Relaxed structures: YCuTe2

In YCuTe2, one Te atom in 16 (next to 2 Cu) was replaced by P, As or Sb. All runs used one cell of 32 atoms, in which the atoms and the lattice relaxed.

YCuTe2 (P2/m), relaxed in SOGGA (VASP):
{"group": "P2/m", "cell": {"a": 6.741, "b": 4.239, "c": 7.312, "beta": 90.77}, "sites": [["Cu", "2m", 0.3395, 0, 0.341], ["Te", "2m", 0.2683, 0, 0.68], ["Te", "2n", 0.2729, 0.5, 0.1583], ["Y", "1a", 0, 0, 0], ["Y", "1f", 0, 0.5, 0.5]]}

P substituting for Te (next to 2 Cu) in YCuTe2 (P2/m), 1 in 16, relaxed in r2SCAN (our DFT code):
32
Lattice="-6.8092 0 -7.5264 6.9514 0 -7.4107 6.8803 -8.5764 0.0579" pbc="T T T"
Te 1.965 -2.099 -13.678
Te -1.706 -0.031 -12.479
Cu 2.531 -4.272 -12.408
Te 5.175 -4.257 -12.421
Y 7 -6.432 -11.196
Y 0.09 -2.177 -11.193
Cu -2.288 -0.028 -9.955
Te 1.914 -0.019 -9.957
Cu 4.566 -0.003 -9.969
Te 1.922 -4.302 -9.895
Cu 4.593 -4.26 -9.897
Te -1.7 -2.191 -8.658
Te 5.146 -6.432 -8.609
Te 5.181 -2.097 -8.6
Y 0.108 -0.024 -7.488
Y 0.181 -8.416 -7.365
Y 0.181 -4.448 -7.365
Y 6.989 -4.264 -7.43
Te 8.788 -6.432 -6.193
Te 1.893 -2.19 -6.209
P 1.588 -6.432 -6.115
Cu 2.386 -8.285 -5.1
Cu 2.386 -4.58 -5.1
Te 5.088 -8.538 -5.008
Te 5.088 -4.327 -5.008
Cu 2.46 -0.016 -4.939
Y 6.926 -6.432 -3.682
Y 0.019 -2.111 -3.725
Te 1.843 -4.269 -2.489
Cu 4.495 -4.285 -2.501
Te 8.731 -8.563 -2.369
Te 5.061 -6.432 -1.18

P substituting for Te (next to 2 Cu) in YCuTe2 (P2/m), 1 in 16, relaxed in PBEsol (our DFT code):
32
Lattice="-6.7308 0 -7.4376 6.7704 0 -7.2319 6.7506 -8.4402 0.1028" pbc="T T T"
Te 1.881 -2.057 -13.488
Te -1.798 -0.038 -12.276
Cu 2.316 -4.203 -12.207
Te 4.952 -4.182 -12.173
Y 0.018 -2.142 -10.997
Y 6.775 -6.33 -10.935
Cu -2.222 -0.024 -9.762
Te 1.847 -0.021 -9.764
Te 1.861 -4.232 -9.705
Cu 4.529 -4.196 -9.659
Cu 4.495 -0.003 -9.739
Te -1.768 -2.16 -8.45
Te 4.927 -6.33 -8.336
Te 4.983 -2.06 -8.347
Y 0.059 -0.022 -7.356
Y 6.809 -4.198 -7.253
Y 0.117 -8.287 -7.246
Y 0.117 -4.373 -7.246
Te 1.861 -2.163 -6.153
Te 8.629 -6.33 -6.095
P 1.526 -6.33 -6.025
Cu 2.252 -8.188 -4.997
Cu 2.252 -4.473 -4.997
Te 4.927 -8.398 -4.898
Te 4.927 -4.262 -4.898
Cu 2.296 -0.017 -4.872
Y -0.002 -2.078 -3.662
Y 6.779 -6.33 -3.571
Te 1.827 -4.199 -2.429
Cu 4.475 -4.217 -2.404
Te 8.592 -8.428 -2.267
Te 4.904 -6.33 -1.068

P substituting for Te (next to 2 Cu) in YCuTe2 (P2/m), 1 in 16, relaxed in SOGGA (VASP):
32
Lattice="-6.6942 0 -7.3821 6.751 0 -7.1936 6.7226 -8.3944 0.0942" pbc="T T T"
Te 1.905 -2.043 -13.414
Te -1.787 -0.039 -12.212
Cu 2.308 -4.179 -12.124
Te 4.935 -4.158 -12.117
Y 6.757 -6.296 -10.869
Y 0.033 -2.129 -10.929
Cu -2.187 -0.022 -9.707
Te 1.863 -0.022 -9.688
Te 1.876 -4.208 -9.631
Cu 4.535 -4.175 -9.612
Te -1.767 -2.147 -8.383
Te 4.895 -6.296 -8.273
Te 4.956 -2.05 -8.289
Y 0.068 -0.021 -7.308
Y 0.12 -8.245 -7.205
Y 0.12 -4.346 -7.205
Y 6.791 -4.176 -7.214
Te 8.617 -6.296 -6.076
Te 1.877 -2.154 -6.126
P 1.531 -6.296 -5.991
Cu 2.241 -8.149 -4.953
Cu 2.241 -4.442 -4.953
Te 4.903 -8.352 -4.888
Te 4.903 -4.24 -4.888
Cu 2.28 -0.018 -4.837
Y 6.756 -6.296 -3.556
Y 0.005 -2.068 -3.641
Cu -2.247 -0.003 -2.498
Te 1.834 -4.176 -2.4
Cu 4.476 -4.194 -2.403
Te 8.571 -8.383 -2.249
Te 4.865 -6.296 -1.058

P substituting for Te (next to 2 Cu) in YCuTe2 (P2/m), 1 in 16, relaxed in HSE06 (our DFT code):
32
Lattice="-6.8075 0 -7.5142 7.0095 0 -7.4529 6.9085 -8.5965 0.0307" pbc="T T T"
Te 2.003 -2.106 -13.698
Te 5.275 -4.267 -12.482
Te -1.634 -0.031 -12.512
Cu 2.635 -4.284 -12.417
Y 7.08 -6.447 -11.251
Y 0.135 -2.18 -11.214
Cu 4.602 -4.269 -9.956
Cu -2.307 -0.03 -9.986
Te 1.932 -0.02 -9.97
Cu 4.584 -0.004 -10.024
Te 1.935 -4.314 -9.907
Te 5.24 -6.447 -8.667
Te -1.646 -2.195 -8.677
Te 5.262 -2.103 -8.647
Y 7.048 -4.271 -7.473
Y 0.14 -0.027 -7.504
Y 0.206 -8.438 -7.379
Y 0.206 -4.457 -7.379
Te 8.824 -6.447 -6.228
Te 1.902 -2.192 -6.215
P 1.585 -6.447 -6.133
Te 5.161 -8.562 -5.051
Cu 2.462 -8.298 -5.105
Cu 2.462 -4.597 -5.105
Te 5.161 -4.332 -5.051
Cu 2.534 -0.014 -4.933
Y 6.964 -6.447 -3.718
Y 0.034 -2.118 -3.731
Te 1.831 -4.278 -2.486
Cu 4.483 -4.294 -2.541
Te 8.743 -8.581 -2.393
Te 5.107 -6.447 -1.211

As substituting for Te (next to 2 Cu) in YCuTe2 (P2/m), 1 in 16, relaxed in r2SCAN (our DFT code):
32
Lattice="-6.806 0 -7.5373 6.9405 0 -7.4146 6.8733 -8.6108 0.0614" pbc="T T T"
Te 1.954 -2.126 -13.7
Te -1.704 -0.02 -12.491
Cu 2.523 -4.298 -12.427
Te 5.17 -4.286 -12.429
Y 6.996 -6.458 -11.197
Y 0.088 -2.178 -11.207
Cu -2.299 -0.021 -9.967
Te 1.9 -0.018 -9.951
Cu 4.552 -0.001 -9.963
Te 1.909 -4.318 -9.913
Cu 4.574 -4.285 -9.905
Te -1.711 -2.19 -8.676
Te 5.134 -6.458 -8.622
Te 5.162 -2.116 -8.615
Y 0.092 -0.02 -7.488
Y 0.153 -8.492 -7.397
Y 0.153 -4.425 -7.397
Y 6.965 -4.285 -7.427
As 1.671 -6.458 -6.181
Te 8.767 -6.458 -6.197
Te 1.886 -2.18 -6.224
Cu 2.395 -8.411 -5.061
Cu 2.395 -4.505 -5.061
Te 5.088 -8.583 -4.998
Te 5.088 -4.334 -4.998
Cu 2.456 -0.007 -4.951
Y 6.912 -6.458 -3.681
Y 0.021 -2.127 -3.731
Te 1.833 -4.287 -2.475
Cu 4.485 -4.305 -2.487
Te 8.716 -8.598 -2.376
Te 5.055 -6.458 -1.177

As substituting for Te (next to 2 Cu) in YCuTe2 (P2/m), 1 in 16, relaxed in PBEsol (our DFT code):
32
Lattice="-6.7355 0 -7.4589 6.7508 0 -7.231 6.7432 -8.4708 0.1139" pbc="T T T"
Te 1.853 -2.086 -13.517
Te -1.81 -0.024 -12.29
Cu 2.292 -4.228 -12.229
Te 4.933 -4.212 -12.176
Y 0.004 -2.142 -11.015
Y 6.762 -6.353 -10.936
Cu -2.242 -0.016 -9.777
Te 1.823 -0.019 -9.761
Te 1.838 -4.247 -9.726
Cu 4.501 -4.219 -9.663
Cu 4.474 0 -9.726
Te -1.791 -2.156 -8.47
Te 4.952 -2.079 -8.356
Te 4.904 -6.353 -8.342
Y 0.032 -0.018 -7.359
Y 0.082 -8.361 -7.278
Y 0.082 -4.345 -7.278
Y 6.775 -4.218 -7.245
Te 1.846 -2.149 -6.172
As 1.615 -6.353 -6.107
Te 8.598 -6.353 -6.093
Cu 2.248 -8.304 -4.966
Cu 2.248 -4.402 -4.966
Te 4.918 -8.44 -4.878
Te 4.918 -4.266 -4.878
Cu 2.284 -0.008 -4.885
Y -0.003 -2.094 -3.67
Y 6.758 -6.353 -3.564
Te 1.815 -4.217 -2.416
Cu 4.466 -4.235 -2.381
Te 8.573 -8.459 -2.267
Te 4.9 -6.353 -1.052

As substituting for Te (next to 2 Cu) in YCuTe2 (P2/m), 1 in 16, relaxed in SOGGA (VASP):
32
Lattice="-6.6976 0 -7.4015 6.7316 0 -7.1921 6.7146 -8.4252 0.1047" pbc="T T T"
Te 1.879 -2.074 -13.443
Te -1.798 -0.025 -12.223
Cu 2.284 -4.204 -12.145
Te 4.917 -4.188 -12.119
Y 6.745 -6.319 -10.87
Y 0.02 -2.129 -10.944
Te 1.854 -4.224 -9.65
Cu -2.206 -0.014 -9.719
Te 1.839 -0.019 -9.684
Cu 4.509 -4.198 -9.615
Te -1.789 -2.144 -8.402
Te 4.87 -6.319 -8.278
Te 4.926 -2.069 -8.297
Y 0.041 -0.015 -7.31
Y 0.087 -8.318 -7.235
Y 0.087 -4.32 -7.235
Y 6.756 -4.197 -7.206
As 1.627 -6.319 -6.074
Te 8.586 -6.319 -6.075
Te 1.862 -2.138 -6.146
Te 4.894 -8.394 -4.868
Cu 2.237 -8.268 -4.923
Cu 2.237 -4.37 -4.923
Te 4.894 -4.243 -4.868
Cu 2.267 -0.009 -4.848
Y 0.003 -2.084 -3.648
Y 6.735 -6.319 -3.549
Cu -2.249 -0.001 -2.485
Te 1.822 -4.194 -2.387
Cu 4.466 -4.212 -2.38
Te 8.552 -8.414 -2.249
Te 4.862 -6.319 -1.041

As substituting for Te (next to 2 Cu) in YCuTe2 (P2/m), 1 in 16, relaxed in HSE06 (our DFT code):
32
Lattice="-6.8108 0 -7.5278 7.0049 0 -7.4589 6.9079 -8.6245 0.0344" pbc="T T T"
Te 1.992 -2.133 -13.725
Te 5.276 -4.292 -12.494
Te -1.631 -0.021 -12.529
Cu 2.631 -4.306 -12.438
Y 7.081 -6.468 -11.254
Y 0.134 -2.18 -11.232
Cu 4.589 -4.289 -9.972
Cu -2.319 -0.023 -10.006
Te 1.919 -0.02 -9.965
Cu 4.571 -0.002 -10.025
Te 1.925 -4.326 -9.929
Te 5.229 -6.468 -8.682
Te -1.659 -2.193 -8.7
Te 5.249 -2.119 -8.665
Y 7.029 -4.292 -7.472
Y 0.121 -0.02 -7.507
Y 0.181 -8.505 -7.413
Y 0.181 -4.432 -7.413
As 1.676 -6.468 -6.197
Te 8.809 -6.468 -6.232
Te 1.895 -2.179 -6.232
Cu 2.47 -8.421 -5.062
Cu 2.47 -4.516 -5.062
Te 5.164 -8.599 -5.043
Te 5.164 -4.337 -5.043
Cu 2.534 -0.006 -4.944
Y 6.957 -6.468 -3.717
Y 0.037 -2.132 -3.739
Te 1.822 -4.292 -2.472
Cu 4.474 -4.31 -2.532
Te 8.735 -8.61 -2.401
Te 5.109 -6.468 -1.209

Sb substituting for Te (next to 2 Cu) in YCuTe2 (P2/m), 1 in 16, relaxed in r2SCAN (our DFT code):
32
Lattice="-6.8223 0 -7.579 6.9139 0 -7.4166 6.8681 -8.6685 0.0812" pbc="T T T"
Te 1.903 -2.171 -13.75
Cu 2.483 -4.341 -12.475
Te 5.144 -8.662 -12.444
Te 5.144 -4.34 -12.444
Y 6.971 -6.501 -11.187
Y 0.064 -2.175 -11.242
Te 1.867 -4.343 -9.957
Te 1.859 -0.013 -9.955
Cu 4.527 -8.666 -9.924
Cu 4.527 -4.337 -9.924
Cu 4.52 -0.001 -9.946
Te -1.76 -2.175 -8.72
Te 5.09 -6.501 -8.626
Te 5.109 -2.16 -8.639
Y 0.07 -8.638 -7.471
Y 0.07 -4.365 -7.471
Y 0.054 -0.015 -7.493
Y 6.922 -4.32 -7.412
Sb 1.881 -6.501 -6.322
Te 1.858 -2.163 -6.252
Te 8.723 -6.501 -6.193
Te 5.084 -8.666 -4.965
Cu 2.397 -8.597 -5.011
Cu 2.397 -4.406 -5.011
Te 5.084 -4.337 -4.965
Cu 9.306 -8.662 -4.896
Y 6.885 -6.501 -3.67
Y 0.018 -2.159 -3.744
Te 1.813 -4.321 -2.457
Te 8.689 -8.66 -2.378
Cu 4.475 -4.333 -2.448
Te 5.05 -6.501 -1.156

Sb substituting for Te (next to 2 Cu) in YCuTe2 (P2/m), 1 in 16, relaxed in PBEsol (our DFT code):
32
Lattice="-6.7364 0 -7.4781 6.7344 0 -7.2346 6.7354 -8.5372 0.1217" pbc="T T T"
Te 1.828 -2.136 -13.546
Cu 2.272 -4.274 -12.254
Te 4.926 -8.53 -12.183
Te 4.926 -4.276 -12.183
Y -0.004 -2.141 -11.032
Y 6.762 -6.403 -10.934
Te 1.798 -0.009 -9.752
Cu 4.461 -8.53 -9.675
Te 1.81 -4.277 -9.749
Cu 4.461 -4.276 -9.675
Cu 4.454 0.001 -9.706
Te -1.823 -2.143 -8.505
Te 4.913 -2.125 -8.384
Te 4.877 -6.403 -8.347
Y 0.008 -0.013 -7.353
Y 0.017 -8.514 -7.334
Y 0.017 -4.291 -7.334
Y 6.744 -4.256 -7.232
Sb 1.853 -6.403 -6.262
Te 1.829 -2.132 -6.19
Te 8.563 -6.403 -6.09
Cu 2.249 -8.486 -4.924
Te 4.919 -8.53 -4.852
Cu 2.249 -4.32 -4.924
Te 4.919 -4.276 -4.852
Cu 9.008 -8.532 -4.775
Y -0.003 -2.128 -3.676
Y 6.733 -6.403 -3.56
Te 1.799 -4.259 -2.395
Te 8.546 -8.529 -2.27
Cu 4.455 -4.269 -2.349
Te 4.903 -6.403 -1.039

Sb substituting for Te (next to 2 Cu) in YCuTe2 (P2/m), 1 in 16, relaxed in SOGGA (VASP):
32
Lattice="-6.6986 0 -7.4233 6.7087 0 -7.1923 6.7036 -8.492 0.1155" pbc="T T T"
Te 1.848 -2.124 -13.472
Cu 2.255 -4.251 -12.168
Te 4.901 -8.484 -12.12
Te 4.901 -4.254 -12.12
Y 0.005 -2.129 -10.961
Y 6.738 -6.369 -10.865
Te 1.821 -4.255 -9.671
Te 1.81 -0.009 -9.677
Cu 4.464 -8.482 -9.62
Cu 4.464 -4.256 -9.62
Cu 11.162 -8.491 -9.536
Te -1.825 -2.132 -8.436
Te 4.839 -6.369 -8.275
Te 4.879 -2.114 -8.32
Y 0.019 -8.473 -7.288
Y 0.019 -4.265 -7.288
Y 0.015 -0.012 -7.305
Y 6.719 -4.234 -7.19
Sb 1.868 -6.369 -6.237
Te 1.843 -2.122 -6.164
Te 8.545 -6.369 -6.069
Cu 2.232 -8.444 -4.886
Cu 2.232 -4.294 -4.886
Te 4.887 -8.482 -4.838
Te 4.887 -4.256 -4.838
Cu 8.953 -8.487 -4.745
Y 0 -2.117 -3.653
Y 6.705 -6.369 -3.541
Te 1.805 -4.237 -2.369
Cu 4.453 -4.247 -2.344
Te 8.52 -8.483 -2.248
Te 4.863 -6.369 -1.022

Sb substituting for Te (next to 2 Cu) in YCuTe2 (P2/m), 1 in 16, relaxed in HSE06 (our DFT code):
32
Lattice="-6.8281 0 -7.574 6.9646 0 -7.4521 6.8963 -8.6861 0.061" pbc="T T T"
Te 1.928 -2.18 -13.776
Te 5.237 -8.679 -12.499
Cu 2.579 -4.352 -12.49
Te 5.237 -4.35 -12.499
Y 0.097 -2.179 -11.265
Y 7.037 -6.515 -11.23
Te 1.871 -4.351 -9.974
Cu 4.531 -4.344 -9.979
Cu -2.366 0.001 -10.04
Te 1.864 -0.016 -9.965
Cu 11.42 -8.685 -9.931
Te 5.162 -6.515 -8.668
Te -1.716 -2.18 -8.739
Te 5.18 -2.163 -8.678
Y 0.097 -8.656 -7.486
Y 0.097 -4.373 -7.486
Y 0.072 -0.013 -7.508
Y 6.968 -4.33 -7.447
Sb 1.893 -6.515 -6.338
Te 1.86 -2.163 -6.263
Te 8.752 -6.515 -6.225
Te 5.147 -8.68 -5
Cu 2.459 -8.615 -5.012
Cu 2.459 -4.414 -5.012
Te 5.147 -4.349 -5
Cu 9.407 -8.678 -4.916
Y 0.029 -2.164 -3.752
Y 6.923 -6.515 -3.697
Te 1.796 -4.327 -2.452
Cu 4.455 -4.344 -2.479
Te 8.699 -8.678 -2.4
Te 5.101 -6.515 -1.176
